Relaxed structures: NbWSe4

In NbWSe4, every Se atom was replaced by S or Te. Each began in the structure of NbWSe4, and the atoms and the lattice relaxed within its symmetry.

NbWSe4 (Cm), relaxed in rev-vdW-DF2 (VASP):
{"group": "Cm", "cell": {"a": 12.892, "b": 3.383, "c": 5.855, "beta": 98.72}, "sites": [["Nb", "2a", 0.4991, 0.5, 0.9903], ["Se", "2a", 0.1279, 0, 0.3793], ["Se", "2a", 0.1334, 0.5, 0.8747], ["Se", "2a", 0.3645, 0, 0.785], ["Se", "2a", 0.3699, 0.5, 0.2933], ["W", "2a", 0.4991, 0, 0.5087]]}

NbWS4 (Cm), relaxed in rev-vdW-DF2 (VASP):
{"group": "Cm", "cell": {"a": 12.171, "b": 3.252, "c": 5.647, "beta": 98.94}, "sites": [["Nb", "2a", 0.4991, 0.5, 0.9953], ["S", "2a", 0.1273, 0, 0.3809], ["S", "2a", 0.1301, 0.5, 0.8722], ["S", "2a", 0.3678, 0, 0.7842], ["S", "2a", 0.3705, 0.5, 0.295], ["W", "2a", 0.4991, 0, 0.5037]]}

NbWS4 (Cm), held on the lattice of NbWSe4, relaxed in rev-vdW-DF2 (VASP):
{"group": "Cm", "cell": {"a": 12.891, "b": 3.383, "c": 5.855, "beta": 98.73}, "sites": [["Nb", "2a", 0.499, 0.5, 0.9946], ["S", "2a", 0.1173, 0, 0.3792], ["S", "2a", 0.1197, 0.5, 0.8673], ["S", "2a", 0.3782, 0, 0.7865], ["S", "2a", 0.3806, 0.5, 0.3001], ["W", "2a", 0.499, 0, 0.5036]]}
